Relaxed structures: YScAlN3

In YScAlN3, every Al atom was replaced by Ga or In. Each began in the structure of YScAlN3, and the atoms and the lattice relaxed within its symmetry.

YScGaN3 (P3m1), held on the lattice of YScAlN3, relaxed in PBE (VASP):
{"group": "P3m1", "cell": {"a": 3.209, "c": 7.774}, "sites": [["Ga", "1b", "1/3", "2/3", 0.3283], ["N", "1a", 0, 0, 0.4763], ["N", "1b", "1/3", "2/3", 0.8459], ["N", "1c", "2/3", "1/3", 0.1737], ["Sc", "1a", 0, 0, 0.0152], ["Y", "1c", "2/3", "1/3", 0.6606]]}
